Relaxed structures from a DFT study of interstitial P in HfZrO4 (Cmmm)

They can include metastable forms and reference structures, such as a clean host or a free molecule. Learned potentials proposed many of the starting structures, and made any amorphous part.

A periodic cell (Hf24O96PZr24, charge -4, atomic moments summing to 0.7 μB), relaxed in r2SCAN:
145
Lattice="-13.71 0 0 -6.855 -6.8707 9.7154 -6.855 6.8707 9.7154" pbc="T T T"
Zr -10.209 -0.003 1.614
Zr -3.391 -0.019 1.565
Hf -13.716 -0.012 3.234
O -11.619 -0.046 3.223
Hf -6.827 -0.009 3.242
O -4.753 -0.047 3.185
O -15.792 -0.023 3.257
O -8.923 -0.031 3.27
O -6.705 1.398 4.673
O -10.298 2.03 4.828
O -17.127 2.111 4.849
Zr -6.834 -3.295 4.862
O -10.285 -2.216 4.899
O -3.449 -2.105 4.871
O -13.693 -1.333 4.871
O -6.855 -1.221 4.899
Zr -10.305 -0.142 4.863
Zr -3.488 0.001 4.852
O -13.726 1.31 4.855
Hf -10.173 -3.889 6.476
Hf -17.11 -3.45 6.476
O -12.322 -3.545 6.476
O -15.027 -3.419 6.476
O -8.183 -3.369 6.476
O -5.492 -3.413 6.477
O -8.958 -0.068 6.476
O -15.824 -0.018 6.476
Hf -13.74 0.013 6.476
O -11.649 -0.025 6.475
O -4.82 0.107 6.475
Hf -6.967 0.45 6.476
O -8.048 2.483 6.477
O -12.361 3.323 6.475
Hf -10.248 3.294 6.476
Hf -17.142 3.421 6.476
O -15.039 3.427 6.476
O -5.476 3.405 6.476
Zr -6.945 3.577 8.01
O -13.723 -5.549 8.103
O -6.844 -5.468 8.123
O -17.124 -4.748 8.096
Zr -13.653 -3.439 8.1
Zr -6.837 -3.294 8.089
O -10.285 -2.217 8.052
O -17.158 -2.105 8.08
O -13.693 -1.332 8.08
O -6.856 -1.221 8.052
Zr -10.306 -0.142 8.088
Zr -17.198 0.001 8.099
O -13.726 1.31 8.096
O -10.3 2.03 8.123
O -17.128 2.111 8.103
Zr -13.667 3.438 8.096
O -17.144 4.766 8.085
O -13.706 5.538 8.085
O -10.672 4.66 8.218
O -6.467 5.644 8.219
O -10.439 -4.836 8.28
O -6.704 1.398 8.278
Hf -13.667 -6.868 9.712
Hf -20.511 -6.822 9.709
O -19.232 -3.393 9.728
Hf -17.135 -3.425 9.718
O -15.059 -3.415 9.695
Hf -10.315 -3.428 9.71
O -8.218 -3.406 9.682
Hf -20.538 -0.008 9.709
O -15.793 -0.023 9.695
Hf -13.716 -0.012 9.718
O -11.619 -0.046 9.728
O -8.925 -0.031 9.681
Hf -17.184 3.431 9.711
Hf -10.339 3.385 9.708
O -19.234 3.463 9.728
O -15.077 3.454 9.686
O -8.258 3.509 9.691
O -11.617 6.84 9.729
O -8.884 6.796 9.69
O -15.773 6.85 9.686
O -18.428 -6.756 9.78
O -12.388 -3.389 9.767
O -18.463 -0.047 9.766
O -12.423 3.32 9.782
O -13.737 -5.537 11.316
O -17.106 -4.775 11.297
Zr -20.641 -3.434 11.338
O -17.142 -2.132 11.333
O -13.709 -1.305 11.333
Zr -10.21 -0.003 11.339
O -13.745 1.338 11.297
O -17.112 2.1 11.316
Zr -13.789 3.437 11.329
Zr -20.605 3.452 11.28
O -10.286 4.739 11.334
O -17.126 4.763 11.305
O -13.725 5.542 11.305
O -20.565 5.566 11.333
O -20.6 -5.533 11.37
O -10.259 -4.771 11.351
Zr -13.75 -3.418 11.387
O -10.271 -2.108 11.363
O -20.579 -1.33 11.362
Zr -17.103 -0.019 11.386
O -20.593 1.334 11.351
O -10.251 2.096 11.37
O -19.278 -3.552 12.887
O -12.379 -3.408 12.938
O -18.473 -0.03 12.938
O -11.573 0.116 12.887
Hf -10.28 3.445 12.949
O -19.243 3.482 12.9
O -12.376 3.479 12.94
Hf -17.194 -3.486 12.959
O -21.933 -3.418 12.981
O -15.112 -3.363 12.976
Hf -10.329 -3.441 12.956
O -15.739 -0.075 12.976
O -22.629 -0.021 12.981
Hf -20.523 0.003 12.956
Hf -13.658 0.049 12.959
Hf -17.17 3.443 12.958
O -21.913 3.456 12.972
O -15.073 3.464 12.987
O -17.526 -2.211 14.448
O -13.322 -1.227 14.447
O -17.296 2.036 14.387
O -13.697 1.403 14.545
Zr -20.527 -3.433 14.571
O -10.289 -2.105 14.582
O -20.562 -1.333 14.582
Zr -10.325 -0.005 14.57
O -20.577 1.322 14.564
O -23.979 2.123 14.571
Zr -20.508 3.432 14.568
Zr -13.798 -3.295 14.657
Zr -17.052 -0.141 14.656
P -15.426 -1.715 16.191
O -22.666 0.006 16.191
Hf -20.563 0.012 16.191
O -18.52 0.025 16.191
Hf -13.741 0.14 16.192
O -11.633 0.109 16.192
O -15.956 0.956 16.191
Zr -17.053 -0.141 17.726
Zr -24.032 -0.005 17.813

A periodic cell (Hf12O48PZr12, charge -3), relaxed in r2SCAN:
73
Lattice="6.855 -6.8707 0 -6.855 -6.8707 0 0 0 -9.7154" pbc="T T T"
O -4.71 -6.854 -9.681
O 1.313 -3.429 -9.707
O 2.112 -6.81 -9.622
Zr -0.033 -10.277 -8.166
O -3.358 -8.963 -8.167
O -0.009 -12.408 -8.091
O 3.494 -8.961 -8.127
O -0.054 -8.153 -8.107
Zr -3.271 -6.873 -8.103
Zr 3.506 -6.834 -8.06
O -0.003 -5.492 -8.103
O -3.384 -4.752 -8.085
O 3.452 -4.723 -8.096
Zr -0.085 -3.39 -8.124
O -0.03 -1.317 -8.113
O -4.718 -7.032 -6.66
O 1.374 -10.296 -6.613
O 1.314 -3.302 -6.592
O -1.348 -10.269 -6.531
Hf -3.432 -10.224 -6.508
Hf 3.441 -10.242 -6.487
Hf -6.791 -6.868 -6.488
Hf 0.035 -6.786 -6.472
O 2.135 -6.808 -6.513
O -2.083 -6.794 -6.409
O 4.832 -6.807 -6.444
O -1.335 -3.444 -6.449
O 0.727 -12.559 -4.977
O 0.19 -8.172 -5.035
O 2.959 -4.644 -5.008
Zr 0.097 -10.263 -4.908
O -3.457 -8.887 -4.909
O 3.393 -8.899 -4.944
Zr -3.703 -6.7 -4.88
Zr 0.134 -3.494 -4.873
O -0.023 -1.338 -4.874
Zr 3.482 -6.681 -4.779
O -0.006 -5.567 -4.82
O -3.434 -4.653 -4.84
P -1.534 -11.776 -3.771
O 1.412 -10.248 -3.253
Hf -3.356 -10.126 -3.279
Hf 3.49 -10.078 -3.251
O -2.164 -6.776 -3.307
O -1.307 -3.412 -3.278
O -1.116 -9.245 -3.222
Hf -0.15 -7.198 -3.243
O -4.799 -6.999 -3.154
O 2.051 -6.897 -3.25
Hf 6.784 -6.871 -3.248
O 1.386 -3.344 -3.215
O 4.689 -7.418 -3.085
Zr -0.07 -10.356 -1.756
O -0.02 -5.596 -1.688
O -3.409 -4.704 -1.682
Zr 0.01 -3.482 -1.653
O -3.396 -8.949 -1.587
Zr 3.349 -6.853 -1.602
Zr -3.437 -6.798 -1.637
O 3.263 -4.738 -1.6
O 0.016 -1.346 -1.586
O 0.216 -12.458 -1.543
O 3.297 -8.977 -1.512
O 0.215 -8.199 -1.455
O -1.371 -10.355 -0.091
O -2.029 -6.832 -0.065
O -1.376 -3.45 -0.057
O 1.319 -10.347 -0.025
Hf 3.363 -10.343 -0.015
Hf -6.808 -6.875 -0.013
Hf 0.053 -6.817 -0.016
O 4.799 -6.806 -0.037
Hf 3.394 -3.452 -0.032

A periodic cell (Hf12O48PZr12, charge -3), relaxed in r2SCAN:
73
Lattice="6.855 -6.8707 0 -6.855 -6.8707 0 0 0 -9.7154" pbc="T T T"
Hf -3.374 -10.299 -9.685
O -1.295 -10.283 -9.705
Hf -0.017 -6.986 -9.713
O 4.778 -6.935 -9.685
Hf -3.363 -3.404 -9.71
O -2.074 -6.964 -9.639
O 0.078 -12.45 -8.159
Zr 0.095 -10.366 -8.096
O 3.412 -8.992 -8.06
O 0.05 -8.257 -8.057
Zr -3.46 -6.884 -8.065
Zr 3.345 -6.855 -8.093
O 0.04 -5.614 -8.12
O -3.448 -4.767 -8.11
O 3.402 -4.768 -8.099
Zr 0.011 -3.48 -8.115
O 0.052 -1.35 -8.072
O -3.458 -9.004 -8.031
O -1.334 -10.537 -6.655
O 4.771 -6.725 -6.633
O 1.335 -3.625 -6.576
Hf 0.005 -13.696 -6.49
O -2.058 -6.923 -6.52
Hf 0.049 -6.899 -6.468
O -4.762 -6.814 -6.476
Hf -3.468 -3.492 -6.457
O -1.368 -3.465 -6.547
O 1.307 -10.298 -6.406
O 2.136 -6.921 -6.407
Hf 3.404 -3.469 -6.425
O -0.114 -5.544 -4.97
O -0.617 -1.224 -5.008
O -0.016 -12.403 -4.853
Zr -0.331 -10.173 -4.867
O -2.532 -9.186 -4.945
Zr 3.725 -6.997 -4.864
O -3.357 -4.829 -4.893
O 3.487 -4.849 -4.859
Zr -0.036 -3.408 -4.877
O 3.455 -9.055 -4.835
O 0.064 -8.144 -4.802
Zr -3.309 -7.031 -4.809
P 1.818 -1.911 -4.131
O 1.316 -10.322 -3.296
Hf -6.706 -6.918 -3.29
O 2.201 -6.916 -3.285
O -1.988 -6.853 -3.208
Hf 0.179 -6.591 -3.222
Hf -3.483 -3.594 -3.245
Hf 3.406 -3.585 -3.216
O -1.362 -3.45 -3.233
O -1.36 -10.467 -3.093
O 4.854 -6.826 -3.138
O -4.667 -6.411 -3.08
O 1.204 -4.331 -3.136
O 3.418 -9.025 -1.653
O 0.075 -8.18 -1.686
Zr 0.057 -3.463 -1.663
O 0.039 -12.453 -1.591
Zr 0.076 -10.322 -1.646
O -3.362 -9.015 -1.569
Zr -3.342 -6.897 -1.607
Zr 3.474 -6.925 -1.616
O -0.023 -1.355 -1.597
O -3.308 -4.755 -1.53
O 3.437 -4.806 -1.522
O -0.168 -5.588 -1.445
O 1.407 -10.317 -0.023
O -4.748 -6.925 -0.014
O 2.073 -6.919 -0.033
O -1.317 -3.429 -0.019
O 1.377 -3.43 -0.03
Hf 0.015 -0.045 -0.028

A periodic cell (Hf24O96PZr24, charge -1), relaxed in r2SCAN:
145
Lattice="-13.71 0 0 -6.855 -6.8707 9.7154 -6.855 6.8707 9.7154" pbc="T T T"
Zr -10.226 -0.04 1.608
Zr -3.464 -0.036 1.606
O -15.791 0.029 3.227
Hf -13.702 0.019 3.232
O -11.618 -0.006 3.238
Hf -6.856 0.019 3.234
O -8.927 0.011 3.267
O -4.782 -0.017 3.258
O -17.081 -2.121 4.813
O -6.909 -1.285 4.828
Zr -17.116 -0.008 4.843
Zr -13.726 -3.43 4.86
Zr -6.83 -3.405 4.857
O -10.299 -2.129 4.858
O -13.721 -1.32 4.854
Zr -10.291 -0.021 4.855
O -13.701 1.327 4.868
O -6.841 1.343 4.85
O -10.286 2.092 4.875
O -3.437 2.089 4.853
Hf -17.19 -3.361 6.441
O -8.229 -3.401 6.433
O -5.513 -3.094 6.392
O -15.09 -3.446 6.479
O -12.389 -3.423 6.486
Hf -10.319 -3.445 6.475
O -15.789 -0.002 6.479
Hf -13.708 0 6.477
O -11.629 -0.019 6.486
O -8.935 0.011 6.476
Hf -6.848 0.029 6.455
O -4.766 -0.012 6.47
Hf -17.137 3.422 6.453
O -15.053 3.409 6.483
O -12.362 3.436 6.475
Hf -10.282 3.443 6.479
O -8.197 3.433 6.474
O -5.501 3.429 6.465
O -7.516 -5.674 8.096
O -13.706 -5.538 8.096
P -19.353 -5.293 8.098
O -17.346 -4.775 8.098
O -10.284 -4.765 8.097
Zr -13.76 -3.433 8.097
Zr -7.013 -3.292 8.095
O -17.082 -2.11 8.096
O -10.263 -2.12 8.097
O -13.723 -1.323 8.097
O -6.889 -1.25 8.096
Zr -17.141 0.011 8.097
Zr -10.268 0.002 8.097
O -13.701 1.318 8.097
O -6.839 1.338 8.097
O -17.139 2.098 8.097
O -10.287 2.11 8.097
Zr -13.704 3.431 8.096
Zr -6.85 3.441 8.097
O -17.102 4.694 8.097
O -10.27 4.75 8.096
O -13.718 5.538 8.096
O -6.817 5.523 8.097
O -15.09 -3.445 9.715
O -12.389 -3.423 9.707
Hf -10.319 -3.444 9.719
Hf -20.558 0.027 9.738
O -18.476 -0.012 9.724
O -15.789 -0.002 9.716
Hf -13.709 0 9.717
O -11.629 -0.019 9.707
O -8.934 0.01 9.717
O -19.211 3.429 9.729
Hf -17.137 3.422 9.74
O -15.053 3.409 9.71
O -12.362 3.437 9.717
Hf -10.282 3.444 9.714
O -8.197 3.433 9.719
Hf -20.527 6.857 9.728
Hf -17.189 -3.36 9.753
O -8.228 -3.401 9.759
O -19.22 -3.091 9.803
O -8.945 6.723 9.804
O -18.432 6.454 9.883
O -20.52 -5.536 11.32
O -13.713 -5.542 11.312
O -17.204 -4.773 11.292
O -10.294 -4.782 11.308
Zr -20.538 -3.407 11.334
Zr -13.726 -3.43 11.333
O -10.298 -2.129 11.335
O -13.72 -1.32 11.34
Zr -10.292 -0.021 11.338
O -20.551 1.342 11.343
O -13.701 1.328 11.324
O -17.148 2.089 11.34
O -10.286 2.092 11.318
Zr -13.723 3.442 11.334
Zr -20.562 3.456 11.342
O -13.725 5.556 11.326
O -17.081 -2.12 11.381
O -20.619 -1.286 11.365
Zr -17.118 -0.008 11.351
O -17.026 4.702 11.385
O -10.309 4.723 11.363
O -20.593 5.539 11.384
O -21.903 -3.462 12.949
Hf -10.27 -3.472 12.938
O -12.363 -3.442 12.942
O -22.636 0.012 12.926
O -18.492 -0.017 12.936
O -12.362 3.44 12.942
Hf -10.287 3.375 12.944
Hf -17.142 -3.495 12.964
O -15.062 -3.482 12.95
O -19.216 -3.431 12.966
Hf -20.566 0.018 12.959
O -15.79 0.031 12.967
Hf -13.701 0.021 12.962
O -11.617 -0.006 12.956
O -21.918 3.389 12.959
O -19.218 3.429 12.967
Hf -17.126 3.399 12.971
O -15.05 3.409 12.959
O -23.88 -2.169 14.523
O -17.164 -2.148 14.547
O -13.738 -1.331 14.524
Zr -20.578 -3.429 14.573
Zr -13.707 -3.412 14.567
O -20.58 -1.315 14.582
Zr -23.935 -0.04 14.586
Zr -17.173 -0.035 14.587
O -20.568 1.328 14.596
O -13.664 1.336 14.59
O -17.151 2.089 14.601
O -10.348 2.098 14.617
O -11.577 -0.419 16.023
O -15.799 -0.147 16.105
Hf -20.563 0.002 16.211
O -18.471 -0.009 16.232
Hf -13.671 -0.013 16.182
O -22.663 0.016 16.253
Zr -24.144 -0.136 17.811
Zr -16.991 0.007 17.812
O -22.663 0.015 19.372
Hf -20.564 0.002 19.413
O -18.472 -0.009 19.392

A periodic cell (Hf12O48PZr12, charge -1), relaxed in r2SCAN:
73
Lattice="6.855 -6.8707 0 -6.855 -6.8707 0 0 0 -9.7154" pbc="T T T"
O -2.125 -6.756 -9.665
Hf -0.008 -6.779 -9.713
Hf 3.463 -3.489 -9.706
O 1.338 -10.573 -9.569
O 2.024 -6.528 -9.606
Hf -3.307 -3.837 -9.575
O 0.02 -8.187 -8.155
O -0.067 -12.449 -8.068
Zr -0.054 -10.322 -8.115
O 3.484 -9.068 -8.073
O -3.44 -9.037 -8.112
Zr -3.468 -6.984 -8.064
Zr 3.384 -6.968 -8.121
O 3.496 -4.782 -8.083
Zr 0.016 -3.423 -8.096
O -0.017 -1.328 -8.145
O -0.094 -5.527 -8.044
O -3.496 -4.893 -7.881
O -1.383 -10.31 -6.485
O 1.312 -10.264 -6.492
O -4.818 -6.977 -6.465
O -2.096 -6.978 -6.478
Hf -0.019 -6.904 -6.482
O 2.061 -6.883 -6.492
O 4.735 -6.906 -6.48
Hf 6.802 -6.914 -6.487
Hf 3.412 -3.503 -6.479
O -1.346 -3.397 -6.482
O 1.342 -3.428 -6.495
Hf 3.386 -10.281 -6.448
O -0.001 -12.434 -4.941
Zr -0.044 -10.314 -4.885
O -3.416 -8.997 -4.875
O 3.383 -9 -4.873
Zr -3.458 -6.895 -4.87
O -0.023 -5.557 -4.901
O -3.382 -4.808 -4.905
O 3.383 -4.754 -4.865
Zr -0.016 -3.441 -4.87
O 0.009 -8.196 -4.836
Zr 3.41 -6.902 -4.843
O -0.06 -1.327 -4.822
O 1.345 -10.549 -3.408
Hf -0.021 -13.663 -3.261
Hf -3.381 -10.28 -3.266
O -2.107 -6.882 -3.272
O 2.041 -6.79 -3.258
O 4.797 -6.574 -3.324
Hf -3.42 -3.551 -3.277
O -1.307 -3.569 -3.271
O 1.364 -3.394 -3.255
O -1.318 -10.28 -3.222
O -4.779 -6.862 -3.234
Hf -0.023 -6.834 -3.241
O 3.849 -8.678 -2.308
Zr 0.04 -3.388 -1.656
O 0.014 -12.386 -1.619
Zr 0.188 -10.242 -1.646
O -3.415 -8.987 -1.606
O -0.184 -8.127 -1.6
Zr -3.409 -6.941 -1.629
Zr 3.461 -6.721 -1.639
O -0.014 -5.505 -1.638
O -3.317 -4.836 -1.646
O 3.384 -4.684 -1.648
O -0.039 -1.287 -1.649
P 2.537 -8.987 -1.218
O -1.327 -10.299 -0.054
Hf -0.01 -13.693 -0.017
O -4.781 -6.854 -0.006
O 4.757 -6.854 -0.016
O -1.334 -3.472 -0.016
O 1.354 -3.421 -0.006

A periodic cell (Hf12O48PZr12, charge +5), relaxed in r2SCAN:
73
Lattice="6.855 -6.8707 0 -6.855 -6.8707 0 0 0 -9.7154" pbc="T T T"
O 1.356 -10.312 -9.651
Hf -3.413 -3.451 -9.675
O 4.761 -6.973 -9.633
O -4.819 -6.912 -9.605
O -1.3 -3.337 -9.597
O -0.124 -12.309 -8.241
Zr -0.128 -10.171 -8.173
Zr 3.265 -6.892 -8.162
Zr 0.203 -3.594 -8.185
O -3.393 -9.024 -8.071
O 0.067 -8.15 -8.076
Zr -3.291 -6.932 -8.111
O -0.031 -5.546 -8.074
O -3.307 -4.783 -8.056
O 3.434 -4.796 -8.078
O 3.293 -9.012 -8.012
O -0.088 -1.244 -7.716
Hf 0.522 -12.807 -6.458
O 1.238 -10.818 -6.457
Hf 3.256 -10.4 -6.457
O -1.325 -10.329 -6.454
O 4.857 -7.181 -6.455
O -2.014 -6.945 -6.453
Hf 0.021 -6.885 -6.456
O -4.638 -6.795 -6.456
O 2.092 -6.81 -6.456
O 1.333 -3.457 -6.458
Hf 3.453 -3.472 -6.456
O -1.38 -2.954 -6.466
P -0.973 -1.45 -6.454
O -0.098 -1.257 -5.183
O 3.299 -9.014 -4.901
O -3.31 -4.783 -4.854
O -3.401 -9.024 -4.84
O 0.07 -8.151 -4.835
Zr -3.295 -6.932 -4.799
O -0.029 -5.546 -4.837
O 3.429 -4.795 -4.833
O -0.12 -12.312 -4.675
Zr -0.122 -10.174 -4.737
Zr 3.264 -6.892 -4.748
Zr 0.211 -3.592 -4.726
O 1.36 -10.311 -3.259
O 4.76 -6.971 -3.277
O -4.819 -6.915 -3.304
O -1.295 -3.343 -3.314
Hf -0.034 -13.704 -3.179
Hf -3.384 -10.324 -3.182
O -2.087 -6.906 -3.152
Hf -0.035 -6.862 -3.155
O 2.058 -6.858 -3.162
Hf -3.41 -3.453 -3.235
O 1.362 -3.415 -3.157
O -1.328 -10.233 -3.144
O -0.026 -12.443 -1.598
Zr 0.133 -10.274 -1.599
O -3.466 -8.995 -1.597
O 3.466 -9.019 -1.597
O 0.047 -8.185 -1.597
Zr -3.546 -6.897 -1.597
Zr 3.501 -6.907 -1.597
O -0.043 -5.506 -1.598
O -3.423 -4.767 -1.597
O 3.495 -4.793 -1.598
Zr -0.126 -3.386 -1.594
O -0.016 -1.297 -1.6
O -1.329 -10.234 -0.054
Hf -0.033 -13.705 -0.02
Hf -3.389 -10.325 -0.013
O -2.086 -6.906 -0.045
Hf -0.034 -6.86 -0.039
O 2.059 -6.856 -0.033
O 1.361 -3.413 -0.036

A periodic cell (Hf12O48PZr12, charge -5), relaxed in r2SCAN:
73
Lattice="6.855 -6.8707 0 -6.855 -6.8707 0 0 0 -9.7154" pbc="T T T"
O -1.425 -10.331 -9.702
O 4.852 -6.843 -9.684
O 1.309 -10.749 -9.561
O -1.986 -6.746 -9.525
O 2.15 -6.481 -9.548
O -1.419 -3.585 -9.51
Zr -0.022 -10.315 -8.139
O -3.475 -8.943 -8.144
O 3.338 -8.931 -8.133
O 0.076 -8.224 -8.094
Zr -3.438 -6.788 -8.118
Zr 3.474 -6.818 -8.091
O 0.058 -5.579 -8.052
Zr 0.033 -3.517 -8.11
O 0.055 -1.347 -8.141
O -0.047 -12.475 -8.033
O -3.46 -4.724 -8.047
O 3.46 -4.68 -8.041
O -1.375 -10.256 -6.495
O 1.319 -10.297 -6.486
Hf 3.408 -10.259 -6.478
Hf -3.419 -10.195 -6.476
O -4.782 -6.875 -6.485
O -2.066 -6.912 -6.476
Hf 0.025 -6.894 -6.48
O 2.112 -6.856 -6.473
O 4.808 -6.902 -6.464
O -1.358 -3.369 -6.483
O 1.359 -3.409 -6.47
Hf -0.004 -0.09 -6.481
O -0.032 -12.475 -4.92
Zr -0.04 -10.335 -4.864
O 3.354 -8.93 -4.864
O 0.035 -5.56 -4.91
O -3.479 -4.706 -4.909
O 3.484 -4.68 -4.928
O -3.476 -8.937 -4.817
O 0.09 -8.223 -4.829
Zr -3.455 -6.768 -4.845
Zr 3.452 -6.837 -4.818
Zr 0.016 -3.495 -4.838
O 0.053 -1.341 -4.813
O 1.284 -10.69 -3.411
O -2.003 -6.698 -3.445
O 2.124 -6.397 -3.403
O -1.437 -3.533 -3.428
O -1.419 -10.311 -3.272
O 4.856 -6.822 -3.255
O -4.678 -6.863 -3.184
Hf 0.123 -6.894 -3.159
Hf -6.738 -6.824 -3.229
Hf 3.316 -3.467 -3.24
O 1.251 -3.416 -3.189
Hf 3.282 -10.195 -3.134
O -0.924 -8.017 -1.657
O -0.01 -12.408 -1.618
Zr -0.065 -10.247 -1.623
O 4.346 -9.132 -1.577
O -3.481 -8.992 -1.629
P 1.714 -8.569 -1.631
Zr -2.967 -6.946 -1.628
Zr 3.506 -6.902 -1.617
O -0.124 -5.466 -1.617
O -3.296 -4.818 -1.624
O 3.443 -4.746 -1.621
Zr -0.458 -3.335 -1.609
O 0.056 -1.293 -1.617
Hf 3.307 -10.262 -0.083
Hf 0.15 -6.961 -0.111
O -4.672 -6.87 -0.056
O 1.254 -3.42 -0.057
Hf -6.736 -6.819 -0.003
Hf 3.317 -3.452 -0.015

A periodic cell (Hf12O48PZr12, charge -4, atomic moments summing to 0.7 μB), relaxed in r2SCAN:
73
Lattice="6.855 -6.8707 0 -6.855 -6.8707 0 0 0 -9.7154" pbc="T T T"
Hf 0.019 -13.597 -9.713
O -1.352 -10.292 -9.712
O 1.366 -10.336 -9.712
O -4.789 -6.799 -9.714
O -2.098 -6.839 -9.714
Hf -0.005 -6.783 -9.711
O 2.08 -6.785 -9.713
O 4.799 -6.832 -9.712
Hf -3.404 -3.469 -9.713
O 1.381 -3.451 -9.71
Hf 3.427 -3.526 -9.711
O -1.311 -3.412 -9.711
O -3.462 -9.03 -8.156
O 0.056 -1.222 -8.158
Zr -0.019 -10.194 -8.079
O 3.481 -9.002 -8.147
O -0.038 -8.118 -8.144
Zr -3.445 -6.899 -8.087
Zr 3.464 -6.929 -8.078
O -0.071 -5.471 -8.056
O -3.334 -4.78 -8.052
Zr 0.034 -3.355 -8.08
O -0.039 -12.351 -8.045
O 3.485 -4.772 -8.045
O 1.43 -10.119 -6.669
O 2.015 -6.998 -6.668
O -2.136 -7.251 -6.618
O -1.276 -2.987 -6.617
Hf -3.302 -10.251 -6.467
O -4.83 -6.859 -6.5
Hf 6.748 -6.874 -6.47
O 1.42 -3.393 -6.497
O -1.246 -10.28 -6.42
Hf -0.107 -6.791 -6.398
O 4.691 -6.842 -6.42
Hf -3.302 -3.455 -6.402
O -0.044 -12.407 -4.856
Zr 0.454 -10.366 -4.856
O -3.457 -8.96 -4.855
O 3.34 -8.897 -4.854
O 0.105 -8.227 -4.855
Zr -3.518 -6.813 -4.857
Zr 2.991 -6.756 -4.854
P -1.702 -5.125 -4.856
O 3.491 -4.716 -4.853
O -4.34 -4.554 -4.859
Zr 0.11 -3.434 -4.853
O 0.048 -1.29 -4.854
O 0.934 -5.701 -4.848
O -1.245 -10.281 -3.29
Hf -0.105 -6.797 -3.308
O 4.692 -6.843 -3.289
Hf -3.3 -3.46 -3.311
Hf -3.303 -10.247 -3.24
O -4.829 -6.858 -3.212
Hf 6.748 -6.87 -3.241
O 1.421 -3.392 -3.209
O -2.133 -7.262 -3.093
O -1.272 -3 -3.091
O 1.431 -10.126 -3.042
O 2.017 -7.006 -3.04
O -0.039 -12.351 -1.664
O -0.074 -5.472 -1.657
O -3.336 -4.78 -1.653
O 3.485 -4.771 -1.664
Zr -0.018 -10.194 -1.631
O -3.463 -9.03 -1.551
O 3.485 -9.005 -1.565
O -0.036 -8.12 -1.563
Zr -3.443 -6.897 -1.628
Zr 3.465 -6.929 -1.629
Zr 0.037 -3.353 -1.621
O 0.053 -1.221 -1.553

A periodic cell (Hf12O48PZr12, charge +5), relaxed in HSE06:
73
Lattice="6.855 -6.8707 0 -6.855 -6.8707 0 0 0 -9.7154" pbc="T T T"
O 4.693 -6.955 -9.697
O 2.077 -6.863 -9.713
Hf 0.022 -6.826 -9.696
Hf 3.393 -3.483 -9.696
O -1.278 -3.354 -9.697
O 1.339 -3.447 -9.712
Hf 3.642 -10.038 -9.576
Hf -0.226 -0.272 -9.577
O -0.06 -12.477 -8.17
O -3.453 -8.916 -8.156
O 0.014 -8.267 -8.157
O -3.38 -4.706 -8.171
O -0.007 -5.587 -8.069
O 3.422 -4.723 -8.068
Zr -0.154 -10.359 -8.026
O 3.39 -8.915 -8.014
Zr -3.285 -6.822 -8.025
Zr 3.342 -6.779 -8.033
Zr 0.072 -3.532 -8.034
O 0.024 -1.394 -8.014
Hf 0.014 -13.687 -6.463
O 1.297 -10.372 -6.532
O -1.351 -10.314 -6.455
Hf -3.476 -10.207 -6.467
Hf 0.035 -6.974 -6.469
O -2.088 -6.866 -6.455
O -4.737 -6.809 -6.533
O 4.779 -6.838 -6.493
Hf -3.454 -3.494 -6.466
O -1.364 -3.473 -6.493
O 2.099 -6.871 -6.434
O 1.315 -3.438 -6.434
Zr 0.074 -10.332 -4.866
O 3.405 -8.963 -4.877
Zr -3.515 -6.849 -4.867
Zr 3.518 -6.827 -4.868
O 0.012 -5.556 -4.909
O 3.404 -4.755 -4.909
Zr -0.103 -3.483 -4.867
O 0.011 -1.348 -4.876
O 0.077 -12.444 -4.807
O -3.47 -8.951 -4.834
O 0.03 -8.229 -4.835
O -3.517 -4.735 -4.807
O -1.404 -10.353 -3.332
Hf 3.37 -10.164 -3.304
O 2.133 -6.876 -3.259
O -2.036 -6.828 -3.333
Hf 0.089 -6.796 -3.305
Hf 3.327 -3.514 -3.305
O 1.282 -3.435 -3.259
Hf 0.047 -0.145 -3.305
O 1.259 -10.242 -3.151
O 4.822 -6.846 -3.19
O -1.406 -3.464 -3.189
O -4.697 -6.936 -3.15
Zr -0.307 -10.071 -1.758
Zr -3.131 -7.11 -1.757
O 0.377 -12.31 -1.563
O -3.318 -9.05 -1.636
O 3.388 -8.996 -1.591
O -0.124 -8.13 -1.635
Zr 3.385 -6.845 -1.637
O 0 -5.53 -1.627
O -3.816 -4.871 -1.562
O 3.415 -4.78 -1.627
Zr 0.031 -3.464 -1.636
O 0.027 -1.314 -1.592
P 1.707 -12.026 -0.829
O 1.437 -10.698 -0.085
O -4.877 -6.483 -0.085
O -1.327 -10.362 -0.024
O -2.113 -6.818 -0.023
